Relaxed structures: PdAl

One point defect at a time was put into PdAl: Pd vacancy; Al-on-Pd antisite; N interstitial. The perfect cell has 32 atoms. Its lattice was held, and the atoms relaxed.

PdAl (Pm-3m), relaxed in PBE (VASP):
{"group": "Pm-3m", "cell": {"a": 3.076}, "sites": [["Al", "1a", 0, 0, 0], ["Pd", "1b", 0.5, 0.5, 0.5]]}

A neutral Pd vacancy in PdAl (Pm-3m), 32-atom cell, relaxed in PBE (VASP):
{"group": "Fm-3m", "cell": {"a": 12.305}, "sites": [["Al", "32f", 0.1219, 0.1219, 0.1219], ["Al", "32f", 0.1257, 0.1257, 0.3743], ["Pd", "4b", 0, 0, 0.5], ["Pd", "8c", 0.25, 0.25, 0.25], ["Pd", "24d", 0, 0.25, 0.25], ["Pd", "24e", 0, 0, 0.249]]}

A neutral Al-on-Pd antisite in PdAl (Pm-3m), 32-atom cell, relaxed in PBE (VASP):
{"group": "Fm-3m", "cell": {"a": 12.305}, "sites": [["Al", "4a", 0, 0, 0], ["Al", "32f", 0.1238, 0.1238, 0.3762], ["Al", "32f", 0.1287, 0.1287, 0.1287], ["Pd", "4b", 0, 0, 0.5], ["Pd", "8c", 0.25, 0.25, 0.25], ["Pd", "24d", 0, 0.25, 0.25], ["Pd", "24e", 0, 0, 0.243]]}

A neutral N interstitial in PdAl (Pm-3m), 32-atom cell, relaxed in PBE (VASP):
{"group": "Fmm2", "cell": {"a": 12.305, "b": 12.305, "c": 12.305}, "sites": [["Al", "8d", 0.1236, 0, 0.6231], ["Al", "8d", 0.1257, 0, 0.8712], ["Al", "8d", 0.1257, 0, 0.375], ["Al", "8d", 0.1458, 0, 0.1231], ["Al", "16e", 0.1242, 0.25, 0.3731], ["Al", "16e", 0.1257, 0.2481, 0.6231], ["N", "4a", 0, 0, 0.123], ["Pd", "8c", 0, 0.1229, 0.5002], ["Pd", "8c", 0, 0.1229, 0.746], ["Pd", "8c", 0, 0.1344, 0.2575], ["Pd", "8c", 0, 0.1344, 0.9887], ["Pd", "16e", 0.2483, 0.1262, 0.9969], ["Pd", "16e", 0.2483, 0.1262, 0.2494]]}
